Relaxed structures: WRh2

Superlattices of WRh2 and WNi2 were built with (001) interfaces. Each has n planes of Rh and then n of Ni, and n was varied. Indices refer to the conventional cell of the ordered crystal (Cmcm). On the hexagonal axes of the simpler crystal in which Rh and W aren't told apart, (001) is of the type {0001}. Each stands free: its atoms and lattice relaxed, so the two kinds of layer share one in-plane lattice. The two pure crystals are given unstrained, in the same structure.

WRh2 (Cmcm), relaxed in r2SCAN (VASP):
{"group": "Cmcm", "cell": {"a": 2.759, "b": 14.209, "c": 4.384}, "sites": [["Rh", "4c", 0, 0.2245, 0.25], ["Rh", "4c", 0, 0.4443, 0.75], ["W", "4c", 0, 0.1119, 0.75]]}

WRh2 (Cmcm), relaxed in PBEsol (VASP):
{"group": "Cmcm", "cell": {"a": 2.744, "b": 14.144, "c": 4.357}, "sites": [["Rh", "4c", 0, 0.2242, 0.25], ["Rh", "4c", 0, 0.4443, 0.75], ["W", "4c", 0, 0.1119, 0.75]]}

WNiRh (Amm2), 1 + 1 superlattice, relaxed in PBEsol (VASP):
{"group": "Amm2", "cell": {"a": 4.239, "b": 2.698, "c": 13.828}, "sites": [["Ni", "2b", 0.5, 0, 0.2199], ["Ni", "2b", 0.5, 0, 0.5584], ["Rh", "2a", 0, 0, 0.4493], ["Rh", "2a", 0, 0, 0.7744], ["W", "2a", 0, 0, 0.1118], ["W", "2b", 0.5, 0, 0.8862]]}

WNiRh (C2/m), 2 + 2 superlattice, relaxed in PBEsol (VASP):
{"group": "C2/m", "cell": {"a": 13.865, "b": 2.685, "c": 8.486, "beta": 90.0}, "sites": [["Ni", "4i", 0.055, 0.5, 0.6218], ["Ni", "4i", 0.2213, 0, 0.6193], ["Rh", "4i", 0.0529, 0.5, 0.1311], ["Rh", "4i", 0.224, 0, 0.1322], ["W", "4i", 0.1122, 0, 0.8726], ["W", "4i", 0.1128, 0, 0.3827]]}

WNi2 (Cmcm), relaxed in r2SCAN (VASP):
{"group": "Cmcm", "cell": {"a": 2.6, "b": 13.446, "c": 4.172}, "sites": [["Ni", "4c", 0, 0.219, 0.25], ["Ni", "4c", 0, 0.4474, 0.75], ["W", "4c", 0, 0.1133, 0.75]]}

WNi2 (Cmcm), relaxed in PBEsol (VASP):
{"group": "Cmcm", "cell": {"a": 2.596, "b": 13.391, "c": 4.153}, "sites": [["Ni", "4c", 0, 0.2192, 0.25], ["Ni", "4c", 0, 0.4473, 0.75], ["W", "4c", 0, 0.1133, 0.75]]}
